Relaxed structures: Nb6CoRh

In Nb6CoRh, every Rh atom was replaced by Ga or Pt. Each began in the structure of Nb6CoRh, and the atoms and the lattice relaxed within its symmetry.

Nb6GaCo (Pm-3), spin-polarized, relaxed in PBEsol (GPAW):
{"group": "Pm-3", "cell": {"a": 5.064}, "sites": [["Co", "1a", 0, 0, 0], ["Ga", "1b", 0.5, 0.5, 0.5], ["Nb", "6f", 0, 0.5, 0.243]]}

Nb6CoPt (Pm-3), spin-polarized, relaxed in PBEsol (GPAW):
{"group": "Pm-3", "cell": {"a": 5.077}, "sites": [["Co", "1a", 0, 0, 0], ["Nb", "6f", 0, 0.5, 0.2467], ["Pt", "1b", 0.5, 0.5, 0.5]]}
